Relaxed structures: TiCoCuAl

Films of TiCoCuAl with (110) faces were cut to different thicknesses. Each has the bulk's composition, and bare surfaces. The in-plane lattice was held at the bulk's, and all atoms relaxed.

The (110) surface of TiCoCuAl (P4mm), 4.0 Å film, relaxed in PBEsol (GPAW):
8
Lattice="6.4334 0 0 0 3.9736 0 0 0 14.9842" pbc="T T F"
Al 3.083 1.987 6.326
Ti 0.273 1.987 6.402
Co 1.57 0 6.672
Cu 4.724 0 6.738
Cu 4.724 1.987 8.246
Co 1.57 1.987 8.312
Ti 0.273 0 8.583
Al 3.083 0 8.658

The (110) surface of TiCoCuAl (P4mm), 6.0 Å film, relaxed in PBEsol (GPAW):
12
Lattice="6.4334 0 0 0 3.9736 0 0 0 16.9685" pbc="T T F"
Ti 0.29 1.987 6.326
Al 3.098 1.987 6.416
Co 1.598 0 6.644
Cu 4.728 0 6.632
Ti 0.132 0 8.484
Al 3.098 0 8.484
Co 1.477 1.987 8.484
Cu 4.813 1.987 8.484
Co 1.598 0 10.324
Cu 4.728 0 10.337
Ti 0.29 1.987 10.642
Al 3.098 1.987 10.553
